Computed properties of K5RbBr6 (Cm)

This crystal was built from RbCl (R3m) by replacing Cl by Br, then replacing 83.3% of the Rb by K in an ordered pattern.

Structure relaxed by HSE06 in our DFT code. Also run on that structure: G0W0@PBE (VASP). Relaxed separately: r2SCAN (our DFT code) and the machine-learned potential PET-OMAD-S+D3(BJ).

Computing times, on virtual CPUs of a shared AMD EPYC server
Method | k-points | One run
HSE06 (our DFT code) | 2×2×2 | 65 s on 1 CPU
r2SCAN (our DFT code) | 4×4×3 | 96 s on 1 CPU
r2SCAN+D4 (our DFT code) | 4×4×3 | 46 s on 1 CPU
DSH (VASP) | 2×2×2 | not given
G0W0@PBE (VASP) | 2×2×2 | not given
evGW@r2SCAN (VASP) | 2×2×1 | not given
PET-OMAD-S+D3(BJ) | n/a | under 1 s on 1 CPU
One run is the wall time to compute the 12-atom cell from scratch, at fixed geometry with those k-points, plus any analysis of its bands, orbitals and charges, which differs between methods. One run of DSH (VASP) leaves out the run for its permittivity. Semilocal runs correct the energies, forces and stresses of HSE06 (our DFT code) for a coarse k-mesh, and a single run's time leaves them out.

The G0W0@PBE gap is rough, as its basis and k-mesh aren't fully converged. The formation energy's elemental references include the Br2 molecule. The HSE06 k-mesh is coarse, which can put its gap about 0.05 eV off.

Property | HSE06 | G0W0@PBE | r2SCAN | PET-OMAD-S+D3(BJ)
Band gap (eV) | 5.34 | 6.60 | 4.88 | n/a
Formation energy (eV/atom) | −1.903 | n/a | −2.050 | −1.962
Volume per atom (Å³) | 38.03 | n/a | 37.10 | 33.73
Bulk modulus (GPa) | 14 | n/a | 15 | 18
Harmonic-mean electron mass (m_e) | n/a | n/a | 0.394 | n/a
Shear modulus (GPa) | 7 | n/a | 8 | 7

In HSE06 the gap is direct in this ordered cell. evGW@r2SCAN tends to overestimate gaps. The self-consistent evGW@r2SCAN in the program VASP gives a band gap of 7.51 eV.

At 0 K, PBEsol in our DFT code finds no imaginary vibration at the zone centre.

The crystal is monoclinic, Cm (No. 8), with a = 8.047 Å, b = 13.938 Å, c = 8.569 Å, β = 108.3°. Its sites are Br 4b (0.254, 0.3298, 0.752), 2a (0.244, 0, 0.753), 4b (0.084, 0.3305, 0.239), 2a (0.072, 0, 0.240); K 4b (0.167, 0.1661, 0.999), 2a (0.664, 0, 0.996), 4b (0.497, 0.3332, 0.493); Rb 2a (0.498, 0, 0.493). K has 6 Br at 3.28 to 3.40 Å; Rb has 6 Br at 3.43 to 3.46 Å.